Trigonal SnGe4Si9 from first principles

The starting structure is that of Si (Fd-3m), with 2/7 of the Si replaced by Ge and 1/14 of the Si replaced by Sn in one ordered arrangement.

Method
r2SCAN: meta-GGA DFT (VASP), gave the structure
PET-OMAD-S: machine-learned potential, relaxed for itself

Computing times, on virtual CPUs of a shared Intel Xeon server
Method | k-points | One run
r2SCAN (VASP) | 9×9×9 | 3.1 min on 16 CPUs
PET-OMAD-S | n/a | under 1 s on 1 CPU
One run is the wall time to compute the 14-atom cell from scratch, at fixed geometry with those k-points, plus any analysis of its bands, orbitals and charges, which differs between methods.

The density of states is a broadened average over interpolated bands, and can be 20% or more from the value at the Fermi level itself.

Structure
The crystal is trigonal (R3m). Its primitive cell in extended XYZ format, in Å:
14
Lattice="-3.9402 0 0 1.9701 -3.4123 0 1.9701 1.1374 22.627" pbc="T T T"
Si 0 0 16.758
Si 0 -2.275 17.499
Si 1.97 -1.137 13.653
Si 0 0 14.398
Si 0 -2.275 10.548
Si -1.97 -1.137 11.295
Si 0 -2.275 8.194
Si 0 -2.275 0.953
Si -1.97 -1.137 1.694
Ge 1.97 -1.137 21.198
Ge 0 0 7.404
Ge -1.97 -1.137 4.098
Ge 0 0 4.95
Sn 0 -2.275 20.091

Properties
Method | Formation energy (eV/atom) | Volume per atom (Å³) | Bulk modulus (GPa) | Density of states within 0.4 eV of E_F (states/eV per atom)
r2SCAN | 0.055 | 21.73 | n/a | 0.07
PET-OMAD-S | 0.045 | 21.61 | 76 | n/a

It has no band gap in r2SCAN.

Stability
At 0 K, PET-OMAD-S finds no imaginary vibration in a supercell of 56 atoms. In r2SCAN it is unstable against its elements.